Relaxed structures: Ga2SeS

In strained Ga2SeS, one S atom in 8 was replaced by P or As. All runs used one cell of 32 atoms, in which the atoms and the lattice normal to the strained plane relaxed.

Ga2SeS (P63mc), under -1.5% of biaxial strain in the (0001) plane, relaxed in PBE+D3(BJ) (VASP):
{"group": "P6_3mc", "cell": {"a": 3.625, "c": 15.855}, "sites": [["Ga", "2b", "1/3", "2/3", 0.6757], ["Ga", "2b", "1/3", "2/3", 0.8296], ["S", "2b", "1/3", "2/3", 0.3975], ["Se", "2b", "1/3", "2/3", 0.0972]]}

P substituting for S in Ga2SeS (P63mc), under -1.5% of biaxial strain in the (0001) plane, 1 in 8, spin-polarized, relaxed in PBE+D3(BJ) (VASP):
{"group": "P3m1", "cell": {"a": 7.25, "c": 15.548}, "sites": [["Ga", "1a", 0, 0, 0.1703], ["Ga", "1a", 0, 0, 0.3273], ["Ga", "1c", "2/3", "1/3", 0.6681], ["Ga", "1c", "2/3", "1/3", 0.825], ["Ga", "3d", 0.0006, 0.5003, 0.1704], ["Ga", "3d", 0.0008, 0.5004, 0.3277], ["Ga", "3d", 0.1604, 0.3208, 0.6652], ["Ga", "3d", 0.1668, 0.3336, 0.8229], ["P", "1a", 0, 0, 0.5928], ["S", "1c", "2/3", "1/3", 0.1019], ["S", "3d", 0.0013, 0.5007, 0.6028], ["S", "3d", 0.1667, 0.3333, 0.1014], ["Se", "1a", 0, 0, 0.9031], ["Se", "1c", "2/3", "1/3", 0.4066], ["Se", "3d", 0.0011, 0.5005, 0.9038], ["Se", "3d", 0.1662, 0.3324, 0.4073]]}

As substituting for S in Ga2SeS (P63mc), under -1.5% of biaxial strain in the (0001) plane, 1 in 8, spin-polarized, relaxed in PBE+D3(BJ) (VASP):
{"group": "P3m1", "cell": {"a": 7.25, "c": 15.603}, "sites": [["As", "1a", 0, 0, 0.5864], ["Ga", "1a", 0, 0, 0.1699], ["Ga", "1a", 0, 0, 0.3262], ["Ga", "1c", "2/3", "1/3", 0.6691], ["Ga", "1c", "2/3", "1/3", 0.8255], ["Ga", "3d", 0.0001, 0.5001, 0.3269], ["Ga", "3d", 0.0003, 0.5002, 0.1702], ["Ga", "3d", 0.1621, 0.3242, 0.6668], ["Ga", "3d", 0.1669, 0.3337, 0.8239], ["S", "1c", "2/3", "1/3", 0.1018], ["S", "3d", 0.0015, 0.5007, 0.6042], ["S", "3d", 0.1668, 0.3335, 0.1015], ["Se", "1a", 0, 0, 0.9036], ["Se", "1c", "2/3", "1/3", 0.4062], ["Se", "3d", 0.0008, 0.5004, 0.9044], ["Se", "3d", 0.1663, 0.3326, 0.4061]]}
